Computed properties of Sr2InTaN4 (C2/m)

Sr2InTaN4 was built from Sr2InNbN4 (C2/m; itself made from SrHfN2 by substitution) by replacing Nb by Ta.

The geometry is from PBE (VASP, 520 eV cutoff) under symmetry constraints. Single-point runs followed with the hybrid PBE0@PBE (GPAW). Values from the machine-learned potential PET-MAD-S 1.6+D3(BJ) follow a separate relaxation.

Computing times, on virtual CPUs of a shared server
Method | k-points | One run
PBE (VASP) | 8×8×4 | not given
mBJ (VASP) | 8×8×4 | not given
PBE0@PBE (GPAW) | 5×5×3 | 6.8 min on 8 CPUs
PET-MAD-S 1.6+D3(BJ) | n/a | under 1 s on 1 CPU
One run is the wall time to compute the 8-atom cell from scratch, at fixed geometry with those k-points, plus any analysis of its bands, orbitals and charges, which differs between methods.

A machine-learned potential finds that this structure, once disturbed, distorts and gains at least 25 meV per atom. The PBE0@PBE k-mesh misses a band edge, which was reached by a step of 0.17 eV along the PBE bands.

The crystal is monoclinic, C2/m (No. 12), with a = 11.735 Å, b = 3.322 Å, c = 6.015 Å, β = 99.0°. Its sites are N 4i (0.8979, 0, 0.097), 4i (0.5992, 0, 0.340); Sr 4i (0.2541, 0, 0.255); Ta 2b (0, 1/2, 0); In 2c (0, 0, 1/2). Sr has 6 N at 2.54 to 2.75 Å; Ta has 6 N at 2.18 to 2.19 Å; In has 6 N at 2.32 to 2.53 Å.

Property | Method and value
Band gap (eV) | PBE gives 0.50, PBE0@PBE gives 2.15
Formation energy (eV/atom) | PBE gives −0.630, PET-MAD-S 1.6+D3(BJ) gives −0.971
Volume per atom (Å³) | PBE gives 14.47, PET-MAD-S 1.6+D3(BJ) gives 13.87
Bulk modulus (GPa) | PET-MAD-S 1.6+D3(BJ) gives 161
Harmonic-mean electron mass (m_e) | PBE gives 0.319
Harmonic-mean hole mass (m_e) | PBE gives 0.47

In PBE the gap is indirect; the valence edge is mainly N p; the conduction edge is mainly Ta d and Sr d.

At 0 K, PET-MAD-S 1.6+D3(BJ) finds it unstable, with imaginary vibration at the zone centre (down to 170i cm⁻¹).